Triclinic AgMgVSO3 from first principles

AgMgVSO3 was modelled from AgZnVO4 (I-4) by replacing 25% of the O by S in an ordered pattern, then replacing Zn by Mg.

Method
Structure relaxed by PBEsol in our DFT code. Relaxed separately: the hybrid r2SCANh (our DFT code) and the machine-learned potential MACE-MPA-0.

Computing times, on virtual CPUs of a shared AMD EPYC server
Method | k-points | One run
PBEsol (our DFT code) | 8×8×9 | 3.7 min on 1 CPU
r2SCAN (our DFT code) | 8×8×9 | 1.9 min on 1 CPU
r2SCANh (our DFT code) | 3×3×3 | 68 s on 1 CPU
MACE-MPA-0 | n/a | under 1 s on 1 CPU
One run is the wall time to compute the 7-atom cell from scratch, at fixed geometry with those k-points, plus any analysis of its bands, orbitals and charges, which differs between methods. Semilocal runs correct the energies, forces and stresses of r2SCANh (our DFT code) for a coarse k-mesh, and a single run's time leaves them out.

The r2SCANh k-mesh misses a band edge, which was reached by a step of 0.28 eV along the PBEsol bands. The formation energy's elemental references include the S8 molecule. r2SCANh is a global hybrid on r2SCAN.

Structure
The crystal is triclinic, P1 (No. 1), with a = 5.193 Å, b = 5.336 Å, c = 5.373 Å, α = 114.2°, β = 92.2°, γ = 115.5°. Its sites are S (0.578, 0.668, 0.108); O (0.901, 0.257, 0.756), (0.230, 0.784, 0.684), (0.324, 0.266, 0.455); V (0.235, 0.488, 0.729); Mg (0.495, 0.028, 0.522); Ag (0.988, 0.008, 0.995).

Properties
Property | PBEsol | r2SCANh | MACE-MPA-0
Band gap (eV) | 1.74 | 2.87 | n/a
Formation energy (eV/atom) | −1.700 | n/a | n/a
Volume per atom (Å³) | 16.90 | 17.56 | 18.70
Bulk modulus (GPa) | n/a | n/a | 29

In PBEsol the gap is nearly direct; the valence edge is mainly S p and Ag d; the conduction edge is mainly V d. The hybrid HSE06 in our DFT code has no result, as it relaxes the crystal to another structure. The hybrid HSE06 in the program VASP has no result, as it relaxes the crystal to another structure.

Stability
At 0 K, PBEsol finds no imaginary vibration at the zone centre, though MACE-MPA-0 finds it unstable, with imaginary vibration in a supercell of 56 atoms (down to 45i cm⁻¹).